Relaxed structures: CoCuAl2

A uniaxial stress strained CoCuAl2 along [001]. Positive strain is tensile. The atoms and the rest of the lattice relaxed, so that the only stress is the imposed one.

CoCuAl2 (P4/mmm), -3% uniaxial strain along [001], spin-polarized, relaxed in PBE (VASP):
{"group": "P4/mmm", "cell": {"a": 2.92, "c": 5.828}, "sites": [["Al", "2h", 0.5, 0.5, 0.2648], ["Co", "1b", 0, 0, 0.5], ["Cu", "1a", 0, 0, 0]]}

CoCuAl2 (P4/mmm), -1.5% uniaxial strain along [001], spin-polarized, relaxed in PBE (VASP):
{"group": "P4/mmm", "cell": {"a": 2.902, "c": 5.918}, "sites": [["Al", "2h", 0.5, 0.5, 0.2657], ["Co", "1b", 0, 0, 0.5], ["Cu", "1a", 0, 0, 0]]}

CoCuAl2 (P4/mmm), +1.5% uniaxial strain along [001], spin-polarized, relaxed in PBE (VASP):
{"group": "P4/mmm", "cell": {"a": 2.868, "c": 6.099}, "sites": [["Al", "2h", 0.5, 0.5, 0.2677], ["Co", "1b", 0, 0, 0.5], ["Cu", "1a", 0, 0, 0]]}

CoCuAl2 (P4/mmm), +3% uniaxial strain along [001], spin-polarized, relaxed in PBE (VASP):
{"group": "P4/mmm", "cell": {"a": 2.852, "c": 6.189}, "sites": [["Al", "2h", 0.5, 0.5, 0.2687], ["Co", "1b", 0, 0, 0.5], ["Cu", "1a", 0, 0, 0]]}

CoCuAl2 (P4/mmm), +3% uniaxial strain along [001], other dimensions held, spin-polarized, relaxed in PBE (VASP):
{"group": "P4/mmm", "cell": {"a": 2.884, "c": 6.189}, "sites": [["Al", "2h", 0.5, 0.5, 0.2692], ["Co", "1b", 0, 0, 0.5], ["Cu", "1a", 0, 0, 0]]}
